Computed properties of MgCo3V4O12 (Im-3)

This crystal was built from CaCo3V4O12 (Im-3) by replacing Ca by Mg.

VASP relaxed the cell in r2SCAN, with PBE PAW potentials (O, Mg, V_sv, Co), a 520 eV cutoff, Gaussian smearing of 0.1 eV. That geometry also served for the hybrid HSE06 (VASP). A copy was also relaxed with PBEsol (VASP) and the machine-learned potential PET-OMat-S.

Computing times, on virtual CPUs of a shared Intel Xeon server
Method | k-points | One run
r2SCAN (VASP) | 6×6×6 | not given
PBEsol (VASP) | 6×6×6 | not given
HSE06 (VASP) | 3×3×3 | not given
PET-OMat-S | n/a | under 1 s on 1 CPU
PBEsol+DMFT (w2dynamics) | 8×8×8 | 21 min on 8 CPUs
One run is the wall time to compute the 20-atom cell from scratch, at fixed geometry with those k-points, plus any analysis of its bands, orbitals and charges, which differs between methods. DMFT's k-points and times are for primitive cells, which can have fewer atoms, and one run covers its bands and all the iterations of its loop.

A machine-learned potential finds that this structure, once disturbed, distorts and gains at least 11 meV per atom. The last r2SCAN run on this cell left a force of 0.11 eV/Å, so it isn't at rest in the electronic state that this run found. In a related crystal, the density of states within 0.4 eV of E_F still moved on a denser k-mesh. r2SCAN tends to overstate a metal's moments. The density of states is a broadened average over interpolated bands, and can be 20% or more from the value at the Fermi level itself. The spins were started parallel, and another order may lie lower. A review of the runs doubts the band gap from HSE06 (VASP), as the run may have ended in a false, metastable or unconverged electronic or spin state.

The crystal is cubic, Im-3 (No. 204), with a = 7.287 Å. Its sites are O 24g (0, 0.300, 0.181); Mg 2a (0, 0, 0); V 8c (1/4, 1/4, 1/4); Co 6b (0, 0, 1/2).

At 0 K, PET-OMat-S finds it unstable, with imaginary vibration at the zone centre (down to 207i cm⁻¹).

Property | Method and value
Formation energy (eV/atom) | r2SCAN gives −2.158
Spin moment per atom (μB) | r2SCAN gives 0.65, HSE06 gives 0.35, PBEsol gives 0.39
Volume per atom (Å³) | r2SCAN gives 9.67, PET-OMat-S gives 10.10
Density of states within 0.4 eV of E_F (states/eV per atom) | r2SCAN gives 0.53, PBEsol gives 0.83

It has no band gap in r2SCAN, and the states at the Fermi level are mainly V d. Dynamical mean-field theory (PBEsol+DMFT in w2dynamics; U = 8.1 eV and J = 0.88 eV on Co d; U = 5.8 eV and J = 0.64 eV on V d; a static U of 8 eV on O p) describes the paramagnet at 600 K. Such results depend on U and J, and some true Mott insulators stay metals. The paramagnet is a metal whose carriers scatter off the localised d electrons of Co, so no mass enhancement is given. It has unscreened d moments of up to 2.8 μB.